Relaxed structures: BaAl2

In BaAl2, every Ba atom was replaced by Sr, Y or La. Each began in the structure of BaAl2, and the atoms and the lattice relaxed within its symmetry.

BaAl2 (Fd-3m), relaxed in vdW-DF-cx (VASP):
{"group": "Fd-3m", "origin": 2, "cell": {"a": 8.428}, "sites": [["Al", "16d", 0, 0, 0.5], ["Ba", "8a", 0.125, 0.125, 0.125]]}

BaAl2 (Fd-3m), relaxed in r2SCAN+SOC (our DFT code):
{"group": "Fd-3m", "origin": 2, "cell": {"a": 8.511}, "sites": [["Al", "16d", 0, 0, 0.5], ["Ba", "8a", 0.125, 0.125, 0.125]]}

BaAl2 (Fd-3m), relaxed in rev-vdW-DF2 (CP2K):
{"group": "Fd-3m", "origin": 2, "cell": {"a": 8.545}, "sites": [["Al", "16d", 0, 0, 0.5], ["Ba", "8a", 0.125, 0.125, 0.125]]}

SrAl2 (Fd-3m), relaxed in r2SCAN+SOC (our DFT code):
{"group": "Fd-3m", "origin": 2, "cell": {"a": 8.264}, "sites": [["Al", "16d", 0, 0, 0.5], ["Sr", "8a", 0.125, 0.125, 0.125]]}

YAl2 (Fd-3m), relaxed in rev-vdW-DF2 (CP2K):
{"group": "Fd-3m", "origin": 2, "cell": {"a": 7.864}, "sites": [["Al", "16d", 0, 0, 0.5], ["Y", "8a", 0.125, 0.125, 0.125]]}

LaAl2 (Fd-3m), relaxed in vdW-DF-cx (VASP):
{"group": "Fd-3m", "origin": 2, "cell": {"a": 8.088}, "sites": [["Al", "16d", 0, 0, 0.5], ["La", "8a", 0.125, 0.125, 0.125]]}

SrAl2 (Fd-3m), held on the lattice of BaAl2, relaxed in r2SCAN (our DFT code):
{"group": "Fd-3m", "origin": 2, "cell": {"a": 8.511}, "sites": [["Al", "16d", 0, 0, 0.5], ["Sr", "8a", 0.125, 0.125, 0.125]]}

SrAl2 (Fd-3m), held on the lattice of BaAl2, relaxed in PBEsol (our DFT code):
{"group": "Fd-3m", "origin": 2, "cell": {"a": 8.393}, "sites": [["Al", "16d", 0, 0, 0.5], ["Sr", "8a", 0.125, 0.125, 0.125]]}

SrAl2 (Fd-3m), held on the lattice of BaAl2, relaxed in r2SCAN+SOC (our DFT code):
{"group": "Fd-3m", "origin": 2, "cell": {"a": 8.511}, "sites": [["Al", "16d", 0, 0, 0.5], ["Sr", "8a", 0.125, 0.125, 0.125]]}
